Computed properties of In4Al3GaO12 (P-1)

This crystal was modelled from YGaO3 (Pnma) by replacing 75% of the Ga by Al in an ordered pattern, then replacing Y by In.

How was it computed?
The DFT code relaxed the cell in HSE06, with the DFT code's soft PAW datasets, plane waves to 420 eV, Gaussian smearing of 0.02 eV, and energies, forces and stresses corrected to twice the k-points along each axis by r2SCAN's change. A copy was also relaxed with r2SCAN and the machine-learned potential SevenNet-0.

Computing times, on virtual CPUs of a shared AMD EPYC server
Method | k-points | One run
HSE06 | 3×2×3 | 84 s on 1 CPU
r2SCAN | 4×3×4 | 63 s on 1 CPU
r2SCAN+rVV10 | 4×3×4 | 36 s on 1 CPU
B3LYP | 3×2×3 | 82 s on 1 CPU
SevenNet-0 | n/a | under 1 s on 1 CPU
One run is the wall time to compute the 20-atom cell from scratch, at fixed geometry with those k-points, plus any analysis of its bands, orbitals and charges, which differs between methods. Semilocal runs correct the energies, forces and stresses of HSE06 and B3LYP for a coarse k-mesh, and a single run's time leaves them out.

The HSE06 k-mesh is coarse, which can put its gap about 0.05 eV off.

Where are the atoms?
The crystal is triclinic (P-1). Its primitive cell in extended XYZ format, in Å:
20
Lattice="5.2556 0.0128 0.0033 0.0177 7.4594 -0.0037 0.0032 -0.0025 5.0644" pbc="T T T"
O 2.38 1.863 3.121
O 2.896 5.607 1.942
O 0.277 5.643 0.59
O 5 1.827 4.474
O 1.072 4.207 3.485
O 4.204 3.262 1.579
O 1.622 3.267 1.012
O 3.654 4.203 4.052
O 3.709 7.011 4.053
O 1.568 0.459 1.011
O 4.193 0.456 1.529
O 1.083 7.013 3.535
Al 0 0 0
Al 2.629 0.005 2.534
Al 2.638 3.735 2.532
Ga 0.009 3.73 -0.002
In 0.307 1.843 2.431
In 4.969 5.627 2.633
In 2.349 5.618 4.963
In 2.927 1.852 0.101

What does the calculation predict?
Property | Method and value
Band gap (eV) | HSE06 gives 4.05, r2SCAN gives 3.06
Formation energy (eV/atom) | HSE06 gives −2.177, r2SCAN gives −2.376, SevenNet-0 gives −2.108
Volume per atom (Å³) | HSE06 gives 9.93, r2SCAN gives 9.97, SevenNet-0 gives 10.38
Bulk modulus (GPa) | SevenNet-0 gives 172

What is known of its stability?
At 0 K, HSE06 finds no imaginary vibration at the zone centre.